Relaxed structures: SrCo2NiF8

In SrCo2NiF8, every Co atom was replaced by Mg, Cr, Cu or Sn. Each began in the structure of SrCo2NiF8, and the atoms and the lattice relaxed within its symmetry.

SrSn2NiF8 (P2/m), held on the lattice of SrCo2NiF8, spin-polarized, relaxed in PBEsol:
{"group": "P2/m", "cell": {"a": 4.829, "b": 6.574, "c": 4.877, "beta": 91.81}, "sites": [["F", "2m", 0.4181, 0, 0.764], ["F", "2n", 0.3379, 0.5, 0.8242], ["F", "4o", 0.0924, 0.2812, 0.2629], ["Ni", "1b", 0, 0.5, 0], ["Sn", "2l", 0.5, 0.2754, 0.5], ["Sr", "1a", 0, 0, 0]]}
